Relaxed structures: B7NAs6

In B7NAs6, every As atom was replaced by P or Sb. Each began in the structure of B7NAs6, and the atoms and the lattice relaxed within its symmetry.

B7NAs6 (R3), relaxed in LDA (CP2K):
{"group": "R3", "cell": {"a": 8.541, "c": 7.921}, "sites": [["As", "9b", 0.0531, 0.2393, 0.4263], ["As", "9b", 0.1441, 0.72, 0.7403], ["B", "3a", 0, 0, 0.956], ["B", "9b", 0.0366, 0.1965, 0.6854], ["B", "9b", 0.1486, 0.7191, 0.9951], ["N", "3a", 0, 0, 0.7529]]}

B7NP6 (R3), relaxed in PBEsol (our DFT code):
{"group": "R3", "cell": {"a": 8.22, "c": 7.616}, "sites": [["B", "3a", 0, 0, 0.9646], ["B", "9b", 0.0385, 0.2046, 0.682], ["B", "9b", 0.1475, 0.7182, 0.996], ["N", "3a", 0, 0, 0.7521], ["P", "9b", 0.0522, 0.2391, 0.4245], ["P", "9b", 0.1438, 0.7189, 0.742]]}

B7NSb6 (R3), relaxed in PBEsol (our DFT code):
{"group": "R3", "cell": {"a": 9.329, "c": 8.681}, "sites": [["B", "3a", 0, 0, 0.9402], ["B", "9b", 0.0325, 0.1804, 0.6923], ["B", "9b", 0.1509, 0.7217, 0.9927], ["N", "3a", 0, 0, 0.7548], ["Sb", "9b", 0.0554, 0.2401, 0.4299], ["Sb", "9b", 0.1456, 0.7227, 0.7368]]}

B7NSb6 (R3), relaxed in LDA (CP2K):
{"group": "R3", "cell": {"a": 9.276, "c": 8.626}, "sites": [["B", "3a", 0, 0, 0.941], ["B", "9b", 0.0329, 0.1815, 0.6917], ["B", "9b", 0.1506, 0.7214, 0.9931], ["N", "3a", 0, 0, 0.7546], ["Sb", "9b", 0.0552, 0.2398, 0.4295], ["Sb", "9b", 0.1451, 0.7224, 0.7372]]}

B7NP6 (R3), held on the lattice of B7NAs6, relaxed in r2SCAN (our DFT code):
{"group": "R3", "cell": {"a": 8.643, "c": 8.012}, "sites": [["B", "3a", 0, 0, 0.9655], ["B", "9b", 0.0408, 0.2079, 0.6803], ["B", "9b", 0.1467, 0.717, 0.9971], ["N", "3a", 0, 0, 0.7529], ["P", "9b", 0.0516, 0.2373, 0.4232], ["P", "9b", 0.1414, 0.7176, 0.7433]]}

B7NP6 (R3), held on the lattice of B7NAs6, relaxed in PBEsol (our DFT code):
{"group": "R3", "cell": {"a": 8.608, "c": 7.984}, "sites": [["B", "3a", 0, 0, 0.9645], ["B", "9b", 0.04, 0.206, 0.681], ["B", "9b", 0.147, 0.7174, 0.9967], ["N", "3a", 0, 0, 0.7527], ["P", "9b", 0.0519, 0.2377, 0.4236], ["P", "9b", 0.1418, 0.718, 0.7429]]}
